Relaxed structures: LaMg2Al3

In LaMg2Al3, one Mg atom in 12 was replaced by Cu, Zn or Au. All runs used one cell of 36 atoms, in which the atoms and the lattice relaxed.

Cu substituting for Mg in LaMg2Al3 (P6/mmm), 1 in 12, relaxed in PBEsol (VASP):
{"group": "P-62m", "cell": {"a": 9.831, "c": 9.084}, "sites": [["Al", "6i", 0, 0.1622, 0.2377], ["Al", "12l", 0.1675, 0.4975, 0.2511], ["Cu", "1a", 0, 0, 0], ["La", "3f", 0, 0.6783, 0], ["La", "3g", 0, 0.6633, 0.5], ["Mg", "1b", 0, 0, 0.5], ["Mg", "2c", "1/3", "2/3", 0], ["Mg", "2d", "1/3", "2/3", 0.5], ["Mg", "3f", 0, 0.3422, 0], ["Mg", "3g", 0, 0.3261, 0.5]]}

Zn substituting for Mg in LaMg2Al3 (P6/mmm), 1 in 12, relaxed in PBEsol (VASP):
{"group": "P-62m", "cell": {"a": 9.843, "c": 9.119}, "sites": [["Al", "6i", 0, 0.164, 0.2431], ["Al", "12l", 0.1671, 0.4985, 0.2505], ["La", "3f", 0, 0.6761, 0], ["La", "3g", 0, 0.6655, 0.5], ["Mg", "1b", 0, 0, 0.5], ["Mg", "2c", "1/3", "2/3", 0], ["Mg", "2d", "1/3", "2/3", 0.5], ["Mg", "3f", 0, 0.3402, 0], ["Mg", "3g", 0, 0.3299, 0.5], ["Zn", "1a", 0, 0, 0]]}

Au substituting for Mg in LaMg2Al3 (P6/mmm), 1 in 12, relaxed in PBEsol (VASP):
{"group": "P-62m", "cell": {"a": 9.841, "c": 9.116}, "sites": [["Al", "6i", 0, 0.836, 0.2446], ["Al", "12l", 0.1673, 0.6695, 0.25], ["Au", "1a", 0, 0, 0], ["La", "3f", 0, 0.3283, 0], ["La", "3g", 0, 0.3354, 0.5], ["Mg", "1b", 0, 0, 0.5], ["Mg", "2c", "1/3", "2/3", 0], ["Mg", "2d", "1/3", "2/3", 0.5], ["Mg", "3f", 0, 0.6632, 0], ["Mg", "3g", 0, 0.67, 0.5]]}
